Relaxed structures from a DFT study of Ce on W's site in WSe2 (P63/mmc)

They can include metastable forms and reference structures, such as a clean host or a free molecule. Learned potentials proposed many of the starting structures, and made any amorphous part.

A periodic cell (CeSe36W17), relaxed in r2SCAN+rVV10:
54
Lattice="9.9001 0 0 4.95 8.5737 0 0 0 13.1509" pbc="T T T"
Se 1.812 0.862 1.55
Se 8.07 0.851 1.532
Se 4.943 0.95 1.615
Se 3.311 3.821 1.64
Se 6.621 3.819 1.641
Se 9.902 3.995 1.552
Se 4.962 6.69 1.643
Se 8.277 6.683 1.591
Se 11.539 6.668 1.612
W 3.33 1.895 3.286
W 6.536 1.891 3.286
Ce 9.868 1.884 3.282
W 4.962 4.772 3.287
W 8.248 4.844 3.287
W 11.555 4.8 3.286
W 6.673 7.577 3.285
W 9.894 7.617 3.286
W 13.148 7.571 3.287
Se 3.31 3.819 4.932
Se 6.622 3.817 4.931
Se 4.964 6.693 4.93
Se 1.807 0.863 5.018
Se 4.944 0.95 4.956
Se 8.075 0.851 5.037
Se 9.902 3.992 5.019
Se 8.276 6.683 4.98
Se 11.538 6.667 4.96
Se 3.299 1.902 8.198
Se 6.599 1.903 8.199
Se 9.9 1.902 8.197
Se 4.949 4.761 8.197
Se 8.248 4.761 8.199
Se 11.55 4.761 8.197
Se 6.6 7.621 8.201
Se 9.901 7.621 8.199
Se 13.198 7.619 8.198
W 1.656 0.959 9.861
W 4.955 0.959 9.859
W 8.255 0.958 9.859
W 3.306 3.816 9.858
W 6.604 3.816 9.859
W 9.907 3.815 9.856
W 4.955 6.672 9.857
W 8.256 6.674 9.858
W 11.556 6.673 9.858
Se 3.299 1.905 11.52
Se 6.597 1.905 11.519
Se 9.898 1.906 11.52
Se 4.948 4.763 11.519
Se 8.25 4.763 11.516
Se 11.547 4.763 11.518
Se 6.597 7.621 11.518
Se 9.901 7.621 11.518
Se 13.199 7.621 11.518

A periodic cell (CeSe36W17, atomic moments summing to 1.7 μB), relaxed in r2SCAN+rVV10:
54
Lattice="9.9001 0 0 4.95 8.5737 0 0 0 13.1509" pbc="T T T"
Se 1.834 0.85 1.523
Se 8.079 0.856 1.528
Se 9.901 4.027 1.526
Se 4.96 0.935 1.569
Se 6.616 3.809 1.645
Se 4.953 6.681 1.643
Se 8.274 6.687 1.582
Se 11.536 6.692 1.572
Se 3.276 3.8 1.65
W 3.399 1.848 3.284
W 6.508 1.87 3.285
Ce 9.905 1.906 3.284
W 4.942 4.756 3.285
W 8.236 4.866 3.286
W 11.549 4.879 3.285
W 6.674 7.558 3.284
W 9.905 7.626 3.285
W 13.129 7.559 3.285
Se 3.276 3.799 4.919
Se 6.616 3.808 4.925
Se 4.954 6.681 4.927
Se 1.834 0.85 5.044
Se 4.96 0.933 5
Se 8.08 0.856 5.041
Se 9.902 4.025 5.045
Se 8.274 6.687 4.988
Se 11.537 6.691 4.997
Se 3.3 1.906 8.199
Se 6.599 1.906 8.2
Se 9.899 1.905 8.195
Se 4.948 4.762 8.194
Se 8.246 4.762 8.2
Se 11.551 4.762 8.198
Se 6.597 7.619 8.2
Se 9.899 7.622 8.2
Se 13.2 7.62 8.198
W 1.653 0.957 9.86
W 4.954 0.958 9.86
W 8.255 0.957 9.859
W 3.306 3.815 9.859
W 6.6 3.815 9.86
W 9.904 3.814 9.859
W 4.953 6.668 9.859
W 8.252 6.672 9.859
W 11.555 6.672 9.859
Se 3.299 1.906 11.52
Se 6.599 1.905 11.52
Se 9.899 1.905 11.524
Se 4.949 4.762 11.525
Se 8.247 4.762 11.518
Se 11.551 4.762 11.519
Se 6.597 7.618 11.519
Se 9.9 7.62 11.519
Se 13.201 7.619 11.519

A periodic cell (CeSe36W17, charge +2), relaxed in r2SCAN+rVV10:
54
Lattice="9.9001 0 0 4.95 8.5737 0 0 0 13.1509" pbc="T T T"
Se 1.816 0.837 1.549
Se 8.072 0.852 1.539
Se 9.886 4.019 1.54
Se 8.288 6.69 1.537
Se 4.954 0.934 1.591
Se 6.636 3.805 1.632
Se 4.963 6.692 1.639
Se 11.536 6.679 1.601
Se 3.304 3.804 1.666
W 3.366 1.843 3.286
W 6.512 1.897 3.288
Ce 9.881 1.908 3.278
W 4.985 4.77 3.287
W 11.533 4.837 3.281
W 8.211 4.913 3.289
W 6.714 7.519 3.284
W 9.874 7.613 3.286
W 13.15 7.565 3.289
Se 3.294 3.814 4.903
Se 6.633 3.81 4.944
Se 4.958 6.699 4.932
Se 1.807 0.843 5.017
Se 4.945 0.938 4.983
Se 8.074 0.861 5.029
Se 9.884 4.019 5.025
Se 8.286 6.696 5.034
Se 11.534 6.683 4.968
Se 3.299 1.9 8.202
Se 6.599 1.9 8.206
Se 9.901 1.902 8.202
Se 4.947 4.757 8.205
Se 8.25 4.758 8.205
Se 11.549 4.756 8.199
Se 6.599 7.619 8.207
Se 9.9 7.622 8.209
Se 13.199 7.62 8.202
W 1.658 0.958 9.861
W 4.952 0.963 9.862
W 8.258 0.959 9.859
W 3.306 3.814 9.859
W 6.606 3.813 9.861
W 9.907 3.817 9.857
W 4.953 6.676 9.857
W 8.257 6.674 9.859
W 11.558 6.669 9.856
Se 3.295 1.906 11.519
Se 6.599 1.904 11.516
Se 9.898 1.907 11.516
Se 4.943 4.763 11.513
Se 8.25 4.763 11.512
Se 11.547 4.764 11.515
Se 6.596 7.623 11.514
Se 9.902 7.62 11.509
Se 13.196 7.622 11.512

A periodic cell (CeSe36W17, charge -2), relaxed in r2SCAN+rVV10:
54
Lattice="9.9001 0 0 4.95 8.5737 0 0 0 13.1509" pbc="T T T"
Se 1.811 0.871 1.529
Se 8.128 0.868 1.528
Se 9.924 3.962 1.527
Se 4.972 0.941 1.61
Se 6.627 3.808 1.642
Se 4.975 6.669 1.642
Se 8.276 6.666 1.624
Se 11.564 6.669 1.612
Se 3.318 3.804 1.651
W 3.356 1.87 3.29
W 6.567 1.883 3.289
Ce 9.908 1.887 3.312
W 4.973 4.758 3.288
W 8.267 4.79 3.29
W 11.562 4.799 3.289
W 6.647 7.589 3.291
W 9.919 7.613 3.288
W 13.182 7.575 3.29
Se 3.319 3.805 4.927
Se 6.627 3.807 4.936
Se 4.974 6.666 4.938
Se 4.972 0.939 4.967
Se 8.278 6.667 4.955
Se 11.565 6.668 4.965
Se 1.828 0.862 5.068
Se 8.11 0.853 5.065
Se 9.927 3.983 5.067
Se 3.299 1.905 8.205
Se 6.598 1.905 8.206
Se 9.898 1.905 8.204
Se 4.948 4.763 8.202
Se 8.246 4.762 8.206
Se 11.55 4.763 8.205
Se 6.597 7.62 8.205
Se 9.897 7.621 8.206
Se 13.199 7.621 8.205
W 1.655 0.958 9.868
W 4.955 0.959 9.87
W 8.255 0.958 9.869
W 3.307 3.816 9.869
W 6.601 3.816 9.87
W 9.905 3.816 9.869
W 4.954 6.67 9.869
W 8.253 6.673 9.869
W 11.556 6.673 9.868
Se 3.298 1.904 11.534
Se 6.6 1.903 11.534
Se 9.899 1.904 11.534
Se 4.949 4.762 11.537
Se 8.248 4.762 11.532
Se 11.55 4.762 11.533
Se 6.597 7.62 11.532
Se 9.898 7.619 11.532
Se 13.199 7.62 11.532

A periodic cell (CeSe36W17, charge -1, atomic moments summing to 0.8 μB), relaxed in r2SCAN+rVV10:
54
Lattice="9.9001 0 0 4.95 8.5737 0 0 0 13.1509" pbc="T T T"
Se 1.805 0.87 1.533
Se 8.108 0.867 1.536
Se 9.908 3.971 1.539
Se 4.952 0.95 1.612
Se 3.323 3.82 1.634
Se 6.628 3.814 1.635
Se 4.971 6.684 1.634
Se 8.282 6.679 1.592
Se 11.551 6.663 1.612
W 3.344 1.902 3.286
W 6.55 1.892 3.286
Ce 9.911 1.896 3.291
W 4.978 4.772 3.285
W 8.252 4.841 3.287
W 11.573 4.793 3.286
W 6.675 7.569 3.285
W 9.904 7.616 3.285
W 13.168 7.573 3.285
Se 3.324 3.82 4.937
Se 6.628 3.813 4.937
Se 4.971 6.684 4.937
Se 1.807 0.867 5.041
Se 4.952 0.949 4.959
Se 8.104 0.863 5.04
Se 9.911 3.977 5.038
Se 8.281 6.679 4.979
Se 11.552 6.662 4.959
Se 3.3 1.907 8.197
Se 6.598 1.907 8.197
Se 9.899 1.905 8.195
Se 4.95 4.764 8.192
Se 8.247 4.763 8.197
Se 11.551 4.763 8.196
Se 6.598 7.62 8.198
Se 9.899 7.622 8.196
Se 13.2 7.62 8.197
W 1.654 0.957 9.859
W 4.953 0.958 9.86
W 8.253 0.957 9.859
W 3.306 3.816 9.859
W 6.6 3.816 9.86
W 9.904 3.815 9.858
W 4.953 6.669 9.859
W 8.253 6.672 9.859
W 11.554 6.672 9.858
Se 3.299 1.907 11.522
Se 6.599 1.906 11.522
Se 9.899 1.905 11.523
Se 4.95 4.763 11.526
Se 8.248 4.762 11.52
Se 11.551 4.763 11.521
Se 6.598 7.619 11.521
Se 9.9 7.62 11.521
Se 13.2 7.619 11.52

A periodic cell (CeSe36W17, charge +1, atomic moments summing to 0.8 μB), relaxed in r2SCAN+rVV10:
54
Lattice="9.9001 0 0 4.95 8.5737 0 0 0 13.1509" pbc="T T T"
Se 1.839 0.846 1.544
Se 8.098 0.859 1.544
Se 9.909 4.013 1.544
Se 4.969 0.931 1.575
Se 6.632 3.809 1.646
Se 4.969 6.682 1.649
Se 8.29 6.688 1.577
Se 11.549 6.69 1.58
Se 3.286 3.797 1.651
W 3.397 1.847 3.287
W 6.525 1.871 3.283
Ce 9.913 1.902 3.285
W 4.953 4.751 3.286
W 8.251 4.868 3.284
W 11.554 4.863 3.285
W 6.691 7.558 3.288
W 9.91 7.621 3.285
W 13.145 7.564 3.288
Se 3.285 3.797 4.921
Se 6.632 3.809 4.921
Se 4.968 6.683 4.923
Se 1.834 0.85 5.031
Se 4.972 0.933 4.995
Se 8.099 0.858 5.027
Se 9.909 4.019 5.026
Se 8.291 6.688 4.994
Se 11.546 6.69 4.991
Se 3.298 1.901 8.202
Se 6.599 1.903 8.203
Se 9.9 1.902 8.199
Se 4.947 4.761 8.201
Se 8.247 4.759 8.203
Se 11.55 4.761 8.2
Se 6.599 7.621 8.204
Se 9.9 7.621 8.204
Se 13.198 7.619 8.202
W 1.655 0.96 9.862
W 4.956 0.959 9.861
W 8.256 0.959 9.86
W 3.305 3.816 9.86
W 6.603 3.817 9.861
W 9.907 3.815 9.856
W 4.955 6.671 9.858
W 8.255 6.674 9.86
W 11.556 6.675 9.858
Se 3.298 1.906 11.519
Se 6.597 1.905 11.518
Se 9.897 1.907 11.52
Se 4.946 4.762 11.519
Se 8.251 4.763 11.515
Se 11.544 4.764 11.517
Se 6.595 7.621 11.517
Se 9.9 7.622 11.516
Se 13.198 7.622 11.517

A periodic cell (CeSe76W37, charge +1, atomic moments summing to 0.8 μB), relaxed in r2SCAN+rVV10:
114
Lattice="-11.5501 -8.5737 0 -13.2001 5.7158 0 -6.6001 0 -13.1509" pbc="T T T"
Se -16.293 -7.756 -11.594
Se -18.162 -4.537 -11.592
Se -26.315 -1.95 -11.553
Se -8.444 0.837 -11.59
Se -24.728 -4.78 -11.529
Se -21.438 -4.777 -11.509
Se -14.889 -4.793 -11.494
Se -9.973 -1.969 -11.539
Se -23.082 -1.914 -11.53
Se -13.226 -1.938 -11.534
Se -19.827 -1.824 -11.534
Se -16.491 -1.828 -11.549
Se -24.776 0.924 -11.534
Se -14.856 0.941 -11.539
Se -11.63 0.92 -11.541
Se -21.469 0.974 -11.537
Se -18.167 0.972 -11.528
Se -16.438 3.744 -11.548
Se -19.805 3.83 -11.505
Ce -18.137 -6.677 -9.863
W -14.713 -6.747 -9.86
W -26.373 -3.837 -9.862
W -23.078 -3.824 -9.863
W -13.222 -3.84 -9.862
W -19.832 -3.697 -9.862
W -16.502 -3.676 -9.86
W -24.728 -0.973 -9.862
W -11.596 -0.979 -9.865
W -8.357 -1.033 -9.865
W -21.468 -0.91 -9.863
W -18.152 -0.923 -9.862
W -14.848 -0.944 -9.862
W -23.138 1.868 -9.864
W -19.821 1.926 -9.863
W -16.49 1.88 -9.862
W -13.231 1.889 -9.864
W -10.013 1.858 -9.865
W -18.045 4.659 -9.862
Se -21.439 -4.78 -8.217
Se -14.888 -4.794 -8.228
Se -11.575 -4.792 -8.191
Se -9.973 -1.968 -8.19
Se -26.314 -1.95 -8.171
Se -23.081 -1.915 -8.195
Se -13.225 -1.938 -8.192
Se -19.828 -1.825 -8.19
Se -16.491 -1.827 -8.174
Se -14.855 0.941 -8.186
Se -11.629 0.919 -8.188
Se -21.47 0.974 -8.189
Se -18.167 0.973 -8.197
Se -16.438 3.743 -8.175
Se -19.809 3.83 -8.222
Se -13.177 3.792 -8.197
Se -16.295 -7.756 -8.129
Se -18.163 -4.54 -8.132
Se -8.447 0.835 -8.139
Se -18.149 -6.668 -4.956
Se -19.8 -3.809 -4.951
Se -16.497 -3.81 -4.95
Se -18.148 -0.953 -4.951
Se -8.249 -0.954 -4.951
Se -19.799 1.907 -4.952
Se -9.903 1.907 -4.951
Se -14.847 -6.668 -4.948
Se -11.549 -6.667 -4.945
Se -23.099 -3.809 -4.95
Se -13.199 -3.811 -4.948
Se -9.901 -3.81 -4.949
Se -21.45 -0.952 -4.95
Se -14.848 -0.952 -4.949
Se -11.55 -0.951 -4.949
Se -4.949 -0.954 -4.95
Se -16.499 1.905 -4.949
Se -13.2 1.907 -4.948
Se -14.85 4.765 -4.947
W -13.2 -7.621 -3.283
W -21.45 -4.762 -3.289
W -18.149 -4.763 -3.29
W -14.85 -4.763 -3.286
W -11.55 -4.763 -3.283
W -8.248 -4.762 -3.29
W -23.099 -1.904 -3.284
W -19.799 -1.905 -3.289
W -16.499 -1.906 -3.288
W -13.199 -1.905 -3.286
W -9.899 -1.905 -3.288
W -6.6 -1.907 -3.287
W -18.15 0.953 -3.289
W -14.85 0.952 -3.286
W -11.551 0.954 -3.286
W -8.25 0.954 -3.292
W -4.949 0.952 -3.29
W -16.5 3.811 -3.286
W -13.199 3.812 -3.287
Se -14.853 -6.669 -1.624
Se -11.549 -6.668 -1.618
Se -23.099 -3.811 -1.624
Se -19.8 -3.81 -1.628
Se -16.5 -3.812 -1.625
Se -13.202 -3.809 -1.623
Se -9.897 -3.81 -1.625
Se -6.601 -3.812 -1.625
Se -21.448 -0.95 -1.626
Se -18.149 -0.953 -1.627
Se -14.851 -0.954 -1.624
Se -11.55 -0.953 -1.624
Se -8.25 -0.951 -1.628
Se -4.951 -0.952 -1.625
Se -16.502 1.904 -1.625
Se -13.201 1.907 -1.624
Se -9.9 1.906 -1.627
Se -6.601 1.905 -1.629
Se -14.851 4.761 -1.623

A periodic cell (CeSe76W37, atomic moments summing to 1.7 μB), relaxed in r2SCAN+rVV10:
114
Lattice="-11.5501 -8.5737 0 -13.2001 5.7158 0 -6.6001 0 -13.1509" pbc="T T T"
Se -16.303 -7.762 -11.602
Se -18.163 -4.54 -11.603
Se -26.323 -1.954 -11.555
Se -16.493 -1.833 -11.552
Se -8.437 0.834 -11.595
Se -24.735 -4.787 -11.53
Se -21.446 -4.781 -11.511
Se -14.893 -4.799 -11.492
Se -9.964 -1.969 -11.533
Se -23.088 -1.92 -11.528
Se -13.226 -1.942 -11.533
Se -19.828 -1.837 -11.537
Se -24.779 0.919 -11.535
Se -14.855 0.935 -11.54
Se -11.622 0.917 -11.537
Se -21.473 0.963 -11.535
Se -18.167 0.963 -11.525
Se -16.451 3.744 -11.544
Se -19.81 3.81 -11.514
W -14.722 -6.759 -9.862
Ce -18.138 -6.674 -9.863
W -26.377 -3.841 -9.863
W -23.091 -3.83 -9.863
W -13.221 -3.844 -9.862
W -19.838 -3.71 -9.863
W -16.505 -3.676 -9.862
W -24.736 -0.979 -9.863
W -11.595 -0.985 -9.864
W -8.331 -1.033 -9.864
W -21.466 -0.921 -9.863
W -18.156 -0.935 -9.863
W -14.85 -0.949 -9.863
W -23.143 1.862 -9.863
W -19.825 1.914 -9.863
W -16.486 1.875 -9.863
W -13.232 1.882 -9.863
W -9.999 1.86 -9.864
W -18.077 4.657 -9.863
Se -21.445 -4.782 -8.216
Se -14.892 -4.8 -8.232
Se -11.578 -4.797 -8.191
Se -26.322 -1.954 -8.17
Se -9.964 -1.968 -8.194
Se -23.088 -1.92 -8.198
Se -13.224 -1.942 -8.193
Se -19.828 -1.838 -8.189
Se -16.493 -1.833 -8.173
Se -14.855 0.936 -8.186
Se -11.621 0.917 -8.191
Se -21.473 0.964 -8.191
Se -18.167 0.964 -8.201
Se -16.451 3.744 -8.181
Se -19.811 3.81 -8.213
Se -13.185 3.786 -8.196
Se -16.304 -7.762 -8.123
Se -18.162 -4.541 -8.123
Se -8.437 0.834 -8.132
Se -18.149 -6.668 -4.957
Se -19.802 -3.809 -4.951
Se -16.497 -3.81 -4.952
Se -18.149 -0.952 -4.951
Se -11.55 -0.952 -4.951
Se -8.249 -0.954 -4.952
Se -4.95 -0.955 -4.951
Se -19.799 1.906 -4.953
Se -9.902 1.908 -4.952
Se -14.847 -6.668 -4.949
Se -11.549 -6.668 -4.945
Se -23.1 -3.809 -4.95
Se -13.2 -3.811 -4.95
Se -9.902 -3.811 -4.95
Se -21.451 -0.953 -4.95
Se -14.849 -0.952 -4.95
Se -16.5 1.905 -4.95
Se -13.201 1.906 -4.95
Se -14.85 4.765 -4.948
W -13.199 -7.621 -3.283
W -21.451 -4.762 -3.288
W -18.149 -4.763 -3.291
W -14.85 -4.762 -3.287
W -11.55 -4.763 -3.283
W -8.248 -4.762 -3.289
W -23.099 -1.905 -3.283
W -19.799 -1.905 -3.288
W -16.499 -1.905 -3.288
W -13.199 -1.905 -3.287
W -9.899 -1.905 -3.289
W -6.599 -1.906 -3.287
W -18.15 0.953 -3.288
W -14.85 0.953 -3.287
W -11.551 0.954 -3.288
W -8.25 0.954 -3.293
W -4.949 0.953 -3.29
W -16.5 3.811 -3.286
W -13.2 3.811 -3.287
Se -14.853 -6.668 -1.624
Se -11.549 -6.668 -1.617
Se -23.1 -3.812 -1.623
Se -19.799 -3.811 -1.626
Se -16.501 -3.811 -1.624
Se -13.202 -3.809 -1.623
Se -9.897 -3.809 -1.624
Se -6.601 -3.811 -1.624
Se -18.149 -0.953 -1.626
Se -14.85 -0.953 -1.624
Se -11.55 -0.952 -1.625
Se -8.249 -0.951 -1.627
Se -4.95 -0.952 -1.624
Se -21.448 -0.95 -1.624
Se -16.501 1.905 -1.625
Se -13.2 1.906 -1.623
Se -9.899 1.904 -1.627
Se -6.601 1.906 -1.629
Se -14.85 4.761 -1.623

A periodic cell (CeSe76W37, charge -2), relaxed in r2SCAN+rVV10:
114
Lattice="-11.5501 -8.5737 0 -13.2001 5.7158 0 -6.6001 0 -13.1509" pbc="T T T"
Se -16.315 -7.725 -11.616
Se -18.133 -4.574 -11.619
Se -8.402 0.847 -11.617
Se -24.717 -4.776 -11.532
Se -21.423 -4.774 -11.512
Se -14.844 -4.778 -11.512
Se -9.925 -1.951 -11.537
Se -26.33 -1.929 -11.536
Se -23.063 -1.914 -11.534
Se -19.797 -1.857 -11.535
Se -16.471 -1.861 -11.538
Se -13.195 -1.925 -11.532
Se -24.746 0.928 -11.533
Se -14.832 0.946 -11.544
Se -11.583 0.931 -11.536
Se -21.443 0.965 -11.534
Se -18.136 0.962 -11.531
Se -19.786 3.813 -11.512
Se -16.445 3.768 -11.536
Ce -18.136 -6.675 -9.852
W -14.753 -6.696 -9.863
W -26.358 -3.832 -9.866
W -23.072 -3.818 -9.866
W -13.19 -3.829 -9.866
W -19.806 -3.738 -9.864
W -16.46 -3.737 -9.864
W -24.704 -0.976 -9.866
W -11.558 -0.975 -9.867
W -8.293 -1.024 -9.864
W -21.436 -0.925 -9.866
W -18.133 -0.933 -9.867
W -14.828 -0.936 -9.867
W -23.113 1.88 -9.866
W -19.789 1.908 -9.866
W -16.464 1.882 -9.867
W -13.206 1.89 -9.867
W -9.963 1.88 -9.865
W -18.078 4.695 -9.864
Se -21.424 -4.773 -8.218
Se -14.842 -4.776 -8.217
Se -11.545 -4.789 -8.199
Se -9.927 -1.953 -8.196
Se -26.327 -1.93 -8.196
Se -23.062 -1.914 -8.199
Se -19.797 -1.855 -8.197
Se -16.469 -1.858 -8.195
Se -13.195 -1.924 -8.201
Se -14.832 0.945 -8.191
Se -11.585 0.93 -8.196
Se -21.443 0.964 -8.199
Se -18.135 0.961 -8.202
Se -19.786 3.811 -8.218
Se -16.443 3.765 -8.196
Se -13.167 3.797 -8.201
Se -16.305 -7.732 -8.103
Se -18.133 -4.562 -8.102
Se -8.412 0.841 -8.103
Se -18.15 -6.668 -4.96
Se -14.847 -6.667 -4.952
Se -23.1 -3.809 -4.952
Se -19.804 -3.81 -4.953
Se -16.498 -3.81 -4.954
Se -13.199 -3.811 -4.952
Se -9.902 -3.811 -4.951
Se -21.451 -0.953 -4.951
Se -18.15 -0.953 -4.954
Se -14.849 -0.953 -4.952
Se -11.549 -0.953 -4.953
Se -8.249 -0.956 -4.953
Se -4.951 -0.955 -4.953
Se -19.8 1.905 -4.954
Se -16.5 1.905 -4.952
Se -13.2 1.906 -4.953
Se -9.902 1.908 -4.954
Se -14.851 4.765 -4.953
Se -11.55 -6.668 -4.948
W -13.2 -7.621 -3.284
W -21.451 -4.762 -3.286
W -18.15 -4.762 -3.293
W -14.85 -4.762 -3.288
W -11.55 -4.763 -3.284
W -8.248 -4.762 -3.289
W -23.1 -1.905 -3.284
W -19.8 -1.905 -3.288
W -16.499 -1.906 -3.289
W -13.199 -1.906 -3.287
W -9.899 -1.906 -3.288
W -6.599 -1.907 -3.287
W -18.15 0.953 -3.288
W -14.849 0.953 -3.289
W -11.55 0.953 -3.289
W -8.25 0.952 -3.293
W -4.949 0.953 -3.292
W -16.5 3.811 -3.289
W -13.2 3.81 -3.29
Se -14.852 -6.667 -1.623
Se -11.55 -6.668 -1.616
Se -23.102 -3.812 -1.621
Se -19.799 -3.811 -1.624
Se -16.501 -3.811 -1.624
Se -13.201 -3.81 -1.621
Se -9.897 -3.81 -1.622
Se -6.599 -3.812 -1.622
Se -21.448 -0.95 -1.622
Se -18.149 -0.953 -1.624
Se -14.85 -0.952 -1.625
Se -11.549 -0.952 -1.623
Se -8.249 -0.952 -1.625
Se -4.949 -0.951 -1.624
Se -16.5 1.905 -1.625
Se -13.199 1.906 -1.623
Se -9.899 1.904 -1.626
Se -6.6 1.906 -1.629
Se -14.849 4.761 -1.623

A periodic cell (CeSe76W37, charge -1, atomic moments summing to 0.8 μB), relaxed in r2SCAN+rVV10:
114
Lattice="-11.5501 -8.5737 0 -13.2001 5.7158 0 -6.6001 0 -13.1509" pbc="T T T"
Se -16.304 -7.727 -11.601
Se -18.14 -4.548 -11.597
Se -8.426 0.845 -11.596
Se -24.716 -4.768 -11.53
Se -21.421 -4.769 -11.505
Se -14.847 -4.771 -11.51
Se -9.942 -1.954 -11.536
Se -26.322 -1.925 -11.531
Se -23.064 -1.908 -11.532
Se -13.204 -1.922 -11.53
Se -19.805 -1.828 -11.534
Se -16.472 -1.841 -11.534
Se -24.752 0.932 -11.532
Se -11.607 0.932 -11.535
Se -21.45 0.977 -11.532
Se -18.143 0.976 -11.529
Se -14.839 0.953 -11.544
Se -19.79 3.825 -11.509
Se -16.439 3.766 -11.533
Ce -18.13 -6.672 -9.853
W -14.746 -6.691 -9.861
W -26.357 -3.828 -9.863
W -23.067 -3.812 -9.863
W -13.199 -3.826 -9.863
W -19.806 -3.703 -9.861
W -16.461 -3.719 -9.861
W -24.702 -0.967 -9.863
W -11.57 -0.972 -9.864
W -8.312 -1.023 -9.862
W -21.447 -0.911 -9.863
W -18.138 -0.916 -9.863
W -14.83 -0.924 -9.864
W -23.121 1.883 -9.863
W -19.795 1.923 -9.863
W -16.467 1.885 -9.864
W -13.218 1.9 -9.864
W -9.987 1.871 -9.862
W -18.068 4.694 -9.862
Se -21.422 -4.769 -8.219
Se -14.846 -4.77 -8.213
Se -11.551 -4.783 -8.195
Se -9.943 -1.955 -8.191
Se -26.32 -1.926 -8.194
Se -23.064 -1.907 -8.194
Se -13.204 -1.921 -8.197
Se -19.805 -1.827 -8.191
Se -16.471 -1.84 -8.192
Se -11.608 0.932 -8.192
Se -21.45 0.978 -8.194
Se -18.142 0.976 -8.197
Se -14.838 0.953 -8.184
Se -19.79 3.823 -8.216
Se -16.438 3.765 -8.192
Se -13.166 3.805 -8.196
Se -16.297 -7.73 -8.117
Se -18.139 -4.541 -8.121
Se -8.431 0.841 -8.125
Se -18.15 -6.668 -4.957
Se -14.847 -6.667 -4.95
Se -23.099 -3.809 -4.95
Se -19.802 -3.809 -4.952
Se -16.498 -3.81 -4.952
Se -18.149 -0.953 -4.952
Se -14.849 -0.953 -4.951
Se -11.55 -0.952 -4.951
Se -8.249 -0.955 -4.952
Se -4.95 -0.955 -4.952
Se -19.8 1.906 -4.953
Se -16.5 1.905 -4.951
Se -13.2 1.906 -4.951
Se -9.903 1.908 -4.952
Se -14.851 4.765 -4.951
Se -11.549 -6.668 -4.946
Se -13.199 -3.811 -4.95
Se -9.901 -3.811 -4.949
Se -21.451 -0.952 -4.95
W -13.2 -7.621 -3.283
W -21.451 -4.762 -3.286
W -18.15 -4.762 -3.29
W -14.85 -4.762 -3.286
W -11.55 -4.763 -3.282
W -8.248 -4.762 -3.288
W -23.099 -1.905 -3.283
W -19.8 -1.905 -3.287
W -16.499 -1.906 -3.288
W -13.199 -1.905 -3.286
W -9.899 -1.905 -3.287
W -6.599 -1.906 -3.287
W -18.15 0.953 -3.289
W -14.85 0.953 -3.287
W -11.551 0.953 -3.286
W -8.25 0.953 -3.292
W -4.95 0.953 -3.291
W -16.5 3.811 -3.287
W -13.2 3.811 -3.288
Se -14.853 -6.668 -1.623
Se -11.55 -6.669 -1.616
Se -23.101 -3.812 -1.621
Se -19.8 -3.81 -1.624
Se -16.5 -3.811 -1.623
Se -13.201 -3.809 -1.621
Se -9.897 -3.81 -1.622
Se -6.599 -3.811 -1.623
Se -21.448 -0.95 -1.622
Se -18.149 -0.953 -1.624
Se -14.85 -0.952 -1.623
Se -11.549 -0.953 -1.622
Se -8.249 -0.951 -1.625
Se -4.949 -0.952 -1.624
Se -16.5 1.905 -1.624
Se -13.2 1.906 -1.622
Se -9.899 1.905 -1.625
Se -6.601 1.906 -1.628
Se -14.85 4.761 -1.622

A periodic cell (CeSe36W17, charge +1, net moment 3 μB), relaxed in HSE06:
54
Lattice="9.9001 0 0 4.95 8.5737 0 0 0 13.1509" pbc="T T T"
Se 1.828 0.854 1.556
Se 4.968 0.933 1.587
Se 8.102 0.857 1.555
Se 9.909 4.007 1.556
Se 8.29 6.688 1.587
Se 11.545 6.686 1.585
Se 3.292 3.802 1.657
Se 6.631 3.808 1.654
Se 4.966 6.682 1.656
W 3.397 1.855 3.285
W 6.526 1.866 3.285
Ce 9.907 1.905 3.286
W 4.96 4.753 3.285
W 8.247 4.873 3.286
W 11.561 4.862 3.284
W 6.694 7.555 3.286
W 9.914 7.622 3.285
W 13.131 7.558 3.286
Se 3.291 3.802 4.914
Se 6.631 3.807 4.917
Se 4.966 6.682 4.916
Se 1.827 0.855 5.015
Se 4.968 0.933 4.984
Se 8.103 0.857 5.016
Se 9.909 4.009 5.014
Se 8.291 6.688 4.984
Se 11.544 6.684 4.985
Se 3.3 1.903 8.212
Se 6.6 1.905 8.212
Se 9.9 1.904 8.208
Se 4.949 4.762 8.209
Se 8.248 4.762 8.212
Se 11.551 4.762 8.21
Se 6.6 7.62 8.213
Se 9.9 7.622 8.212
Se 13.2 7.62 8.211
W 1.654 0.959 9.861
W 4.955 0.958 9.861
W 8.255 0.958 9.86
W 3.305 3.815 9.86
W 6.603 3.816 9.861
W 9.905 3.814 9.858
W 4.954 6.671 9.859
W 8.255 6.673 9.86
W 11.555 6.674 9.859
Se 3.299 1.907 11.509
Se 6.599 1.906 11.509
Se 9.899 1.907 11.511
Se 4.948 4.763 11.511
Se 8.25 4.763 11.507
Se 11.548 4.764 11.507
Se 6.597 7.621 11.508
Se 9.9 7.622 11.508
Se 13.2 7.621 11.508
